Relaxed structures: NbVO5

In NbVO5, one O atom in 20 (site 5 of 5) was replaced by N or Cl. All runs used one cell of 28 atoms, in which the atoms and the lattice relaxed.

N substituting for O (site 5 of 5) in NbVO5 (Cc), 1 in 20, spin-polarized, relaxed in PBEsol:
28
Lattice="6.1967 2.3786 -0.0435 -1.3562 4.7838 5.3035 -1.3331 -4.7907 5.3153" pbc="T T T"
O 5.775 1.815 1.282
V 4.036 1.232 1.371
O 3.225 2.65 1.928
O 0.736 2.09 2.456
O 4.095 0.274 2.693
O 1.711 -0.392 3.296
O 5.111 2.916 3.942
V 3.423 -1.217 3.999
Nb 0.687 1.124 4.006
V 3.387 3.51 4.026
O 2.541 -2.695 4.613
O 2.554 2.1 4.585
O 0.061 -2.11 5.124
O 0.083 2.677 5.114
O 3.464 -0.277 5.338
O 3.461 4.466 5.334
O 1.108 0.363 5.976
O 1.098 5.149 5.983
O 4.434 1.825 6.623
Nb -0.007 3.658 6.644
Nb 0.006 -1.166 6.666
V 2.7 1.225 6.692
O 1.888 2.647 7.27
O -0.591 2.052 7.717
O 2.793 0.263 7.998
O 0.447 -0.415 8.625
Nb -0.486 1.182 9.299
N 3.758 3.012 9.368

Cl substituting for O (site 5 of 5) in NbVO5 (Cc), 1 in 20, spin-polarized, relaxed in PBEsol:
28
Lattice="6.3127 2.3892 0.053 -1.2979 4.8055 5.3704 -1.2842 -4.785 5.3556" pbc="T T T"
V 4.161 1.263 1.438
O 5.924 1.796 1.478
O 3.342 2.629 2.008
O 0.782 2.177 2.603
O 4.212 0.229 2.778
O 1.76 -0.353 3.397
V 3.492 -0.968 3.989
O 5.243 2.975 4.048
Nb 0.683 1.153 4.136
V 3.479 3.561 4.099
O 2.643 2.174 4.669
O 2.713 -2.626 4.763
O 0.142 -2.152 5.279
O 0.144 2.629 5.309
O 3.575 -0.148 5.374
O 3.593 4.535 5.397
O 1.179 0.365 6.053
O 1.235 5.146 6.133
V 2.815 1.249 6.736
O 4.597 1.829 6.681
Nb 0.036 -1.129 6.794
Nb 0.097 3.686 6.804
O 1.988 2.644 7.347
O -0.474 2.115 7.949
O 2.939 0.253 8.014
O 0.625 -0.343 8.717
Cl -2.258 0.111 9.424
Nb -0.128 1.33 9.54
